Relaxed structures: HfMoCN

In HfMoCN, every Hf atom was replaced by Ti or Zr. Each began in the structure of HfMoCN, and the atoms and the lattice relaxed within its symmetry.

TiMoCN (P31m), relaxed in PBEsol:
{"group": "P31m", "cell": {"a": 5.104, "c": 5.64}, "sites": [["C", "3c", 0, 0.4029, 0.9951], ["Mo", "1a", 0, 0, 0.4984], ["Mo", "2b", "1/3", "2/3", 0.7548], ["N", "3c", 0, 0.3849, 0.5025], ["Ti", "1a", 0, 0, 0.9983], ["Ti", "2b", "1/3", "2/3", 0.2504]]}

ZrMoCN (P31m), relaxed in PBEsol:
{"group": "P31m", "cell": {"a": 5.276, "c": 5.911}, "sites": [["C", "3c", 0, 0.4228, 0.9799], ["Mo", "1a", 0, 0, 0.5013], ["Mo", "2b", "1/3", "2/3", 0.7555], ["N", "3c", 0, 0.3767, 0.5152], ["Zr", "1a", 0, 0, 0.9927], ["Zr", "2b", "1/3", "2/3", 0.2549]]}

TiMoCN (P31m), held on the lattice of HfMoCN, relaxed in r2SCAN:
{"group": "P31m", "cell": {"a": 5.292, "c": 5.9}, "sites": [["C", "3c", 0, 0.4001, 0.9925], ["Mo", "1a", 0, 0, 0.4999], ["Mo", "2b", "1/3", "2/3", 0.7598], ["N", "3c", 0, 0.3753, 0.5051], ["Ti", "1a", 0, 0, 0.993], ["Ti", "2b", "1/3", "2/3", 0.2473]]}

TiMoCN (P31m), held on the lattice of HfMoCN, relaxed in PBEsol:
{"group": "P31m", "cell": {"a": 5.25, "c": 5.875}, "sites": [["C", "3c", 0, 0.4026, 0.9922], ["Mo", "1a", 0, 0, 0.5], ["Mo", "2b", "1/3", "2/3", 0.7575], ["N", "3c", 0, 0.3779, 0.5055], ["Ti", "1a", 0, 0, 0.9953], ["Ti", "2b", "1/3", "2/3", 0.2482]]}
